Relaxed structures: SrCa2Au

One point defect at a time was put into SrCa2Au: Sr-on-Ca antisite (next to 4 Au, 8 Ca and 1 Sr); Au-on-Ca antisite (next to 4 Au, 8 Ca and 1 Sr). The perfect cell has 32 atoms. Its lattice was held, and the atoms relaxed.

SrCa2Au (P4mm), relaxed in PBEsol:
{"group": "P4mm", "cell": {"a": 3.751, "c": 9.497}, "sites": [["Au", "1b", 0.5, 0.5, 0.7988], ["Ca", "1a", 0, 0, 0.6321], ["Ca", "1b", 0.5, 0.5, 0.3297], ["Sr", "1a", 0, 0, 0.9979]]}

A neutral Sr-on-Ca antisite (next to 4 Au, 8 Ca and 1 Sr) in SrCa2Au (P4mm), 32-atom cell, relaxed in PBEsol:
{"group": "I4mm", "cell": {"a": 10.609, "c": 18.994}, "sites": [["Au", "8d", 0, 0.2503, 0.6], ["Au", "8d", 0, 0.2546, 0.099], ["Ca", "2a", 0, 0, 0.6831], ["Ca", "4b", 0, 0.5, 0.1846], ["Ca", "8c", 0.2483, 0.2483, 0.6836], ["Ca", "8d", 0, 0.2487, 0.8352], ["Ca", "8d", 0, 0.2534, 0.3372], ["Sr", "2a", 0, 0, 0.0012], ["Sr", "2a", 0, 0, 0.1874], ["Sr", "2a", 0, 0, 0.5003], ["Sr", "4b", 0, 0.5, 0.0007], ["Sr", "8c", 0.2499, 0.2499, 0.5007]]}

A neutral Au-on-Ca antisite (next to 4 Au, 8 Ca and 1 Sr) in SrCa2Au (P4mm), 32-atom cell, relaxed in PBEsol (doubtful: a reported test of magnetic order or of stability may not show what is said of it):
{"group": "I4mm", "cell": {"a": 10.609, "c": 18.994}, "sites": [["Au", "2a", 0, 0, 0.2552], ["Au", "8d", 0, 0.2554, 0.5963], ["Au", "8d", 0, 0.2859, 0.0939], ["Ca", "2a", 0, 0, 0.6779], ["Ca", "4b", 0, 0.5, 0.1866], ["Ca", "8c", 0.2418, 0.2418, 0.1797], ["Ca", "8d", 0, 0.2443, 0.3301], ["Ca", "8d", 0, 0.2477, 0.8287], ["Sr", "2a", 0, 0, 0.0871], ["Sr", "2a", 0, 0, 0.4988], ["Sr", "4b", 0, 0.5, 0.4886], ["Sr", "8c", 0.2434, 0.2434, 0.9953]]}
